Relaxed structures: CoPtNi2

Films of CoPtNi2 with (100) faces were cut to different thicknesses. Each has the bulk's composition, and bare surfaces. Indices refer to the conventional cell of the ordered crystal (I4/mmm). On the tetragonal axes of the simpler crystal in which Co and Pt aren't told apart, (100) is of the type {110}. The in-plane lattice was held at the bulk's, and all atoms relaxed.

The (100) surface of CoPtNi2 (I4/mmm), 3.6 Å film, spin-polarized, relaxed in PBEsol:
8
Lattice="3.6038 0 0 0 7.2089 0 0 0 14.8014" pbc="T T F"
Pt 1.802 0 6.439
Ni 0 1.845 6.601
Ni 0 5.363 6.601
Co 1.802 3.604 6.665
Co 0 0 8.137
Ni 1.802 1.759 8.2
Ni 1.802 5.45 8.2
Pt 0 3.604 8.363

The (100) surface of CoPtNi2 (I4/mmm), 5.4 Å film, spin-polarized, relaxed in PBEsol:
12
Lattice="3.6038 0 0 0 7.2089 0 0 0 16.6028" pbc="T T F"
Pt 1.802 0 6.5
Ni 0 1.799 6.591
Co 1.802 3.604 6.563
Ni 0 5.41 6.591
Co 0 0 8.301
Ni 1.802 1.81 8.301
Pt 0 3.604 8.301
Ni 1.802 5.399 8.301
Ni 0 1.799 10.012
Co 1.802 3.604 10.04
Ni 0 5.41 10.012
Pt 1.802 0 10.103

The (100) surface of CoPtNi2 (I4/mmm), 7.2 Å film, spin-polarized, relaxed in PBEsol:
16
Lattice="3.6038 0 0 0 7.2089 0 0 0 18.4043" pbc="T T F"
Pt 1.802 0 6.474
Ni 0 1.822 6.592
Co 1.802 3.604 6.578
Ni 0 5.387 6.592
Co 0 0 8.224
Ni 1.802 1.81 8.282
Pt 0 3.604 8.319
Ni 1.802 5.399 8.282
Pt 1.802 0 10.085
Ni 0 1.794 10.122
Ni 0 5.414 10.122
Co 1.802 3.604 10.181
Co 0 0 11.826
Ni 1.802 1.783 11.812
Ni 1.802 5.426 11.812
Pt 0 3.604 11.931

The (100) surface of CoPtNi2 (I4/mmm), 9.0 Å film, spin-polarized, relaxed in PBEsol:
20
Lattice="3.6038 0 0 0 7.2089 0 0 0 20.2057" pbc="T T F"
Pt 1.802 0 6.475
Ni 0 1.812 6.592
Co 1.802 3.604 6.576
Ni 0 5.396 6.592
Co 0 0 8.248
Ni 1.802 1.799 8.289
Pt 0 3.604 8.306
Ni 1.802 5.409 8.289
Pt 1.802 0 10.103
Ni 0 1.791 10.103
Co 1.802 3.604 10.103
Ni 0 5.418 10.103
Ni 1.802 1.799 11.916
Pt 0 3.604 11.9
Ni 1.802 5.409 11.916
Co 0 0 11.958
Ni 0 1.812 13.614
Co 1.802 3.604 13.63
Ni 0 5.396 13.614
Pt 1.802 0 13.73
